Relaxed structures: MoSeTe

One point defect at a time was put into strained MoSeTe: Se-on-Te antisite; Mo interstitial. The perfect cell has 24 atoms. Its lattice was held, and the atoms relaxed.

MoSeTe (P-6m2), under -0.75% of biaxial strain in the (0001) plane, relaxed in rev-vdW-DF2 (VASP):
{"group": "P-6m2", "cell": {"a": 3.358, "c": 13.656}, "sites": [["Mo", "1a", 0, 0, 0], ["Mo", "1d", "1/3", "2/3", 0.5], ["Se", "2g", 0, 0, 0.3785], ["Te", "2h", "1/3", "2/3", 0.138]]}

A neutral Se-on-Te antisite in MoSeTe (P-6m2), under -0.75% of biaxial strain in the (0001) plane, 24-atom cell, relaxed in rev-vdW-DF2 (VASP):
{"group": "P3m1", "cell": {"a": 6.716, "c": 13.656}, "sites": [["Mo", "1a", 0, 0, 0.5001], ["Mo", "1b", "1/3", "2/3", 0.0017], ["Mo", "3d", 0.3286, 0.1643, 0.002], ["Mo", "3d", 0.5001, 0.0002, 0.4995], ["Se", "1a", 0, 0, 0.1233], ["Se", "1b", "1/3", "2/3", 0.3783], ["Se", "1b", "1/3", "2/3", 0.6211], ["Se", "3d", 0.3324, 0.1662, 0.3781], ["Se", "3d", 0.3338, 0.1669, 0.6212], ["Te", "1a", 0, 0, 0.861], ["Te", "3d", 0.5002, 0.0003, 0.1396], ["Te", "3d", 0.5004, 0.0008, 0.8644]]}

A neutral Mo interstitial in MoSeTe (P-6m2), under -0.75% of biaxial strain in the (0001) plane, 24-atom cell, relaxed in rev-vdW-DF2 (VASP):
{"group": "P3m1", "cell": {"a": 6.716, "c": 13.656}, "sites": [["Mo", "1a", 0, 0, 0.0061], ["Mo", "1a", 0, 0, 0.2731], ["Mo", "1a", 0, 0, 0.4986], ["Mo", "3d", 0.0175, 0.5088, 0.5048], ["Mo", "3d", 0.511, 0.0219, 0.0055], ["Se", "1b", "1/3", "2/3", 0.3779], ["Se", "1b", "1/3", "2/3", 0.6312], ["Se", "3d", 0.3293, 0.1647, 0.6222], ["Se", "3d", 0.3466, 0.1733, 0.3818], ["Te", "1c", "2/3", "1/3", 0.1521], ["Te", "1c", "2/3", "1/3", 0.8592], ["Te", "3d", 0.1672, 0.3344, 0.8699], ["Te", "3d", 0.1717, 0.3434, 0.1417]]}
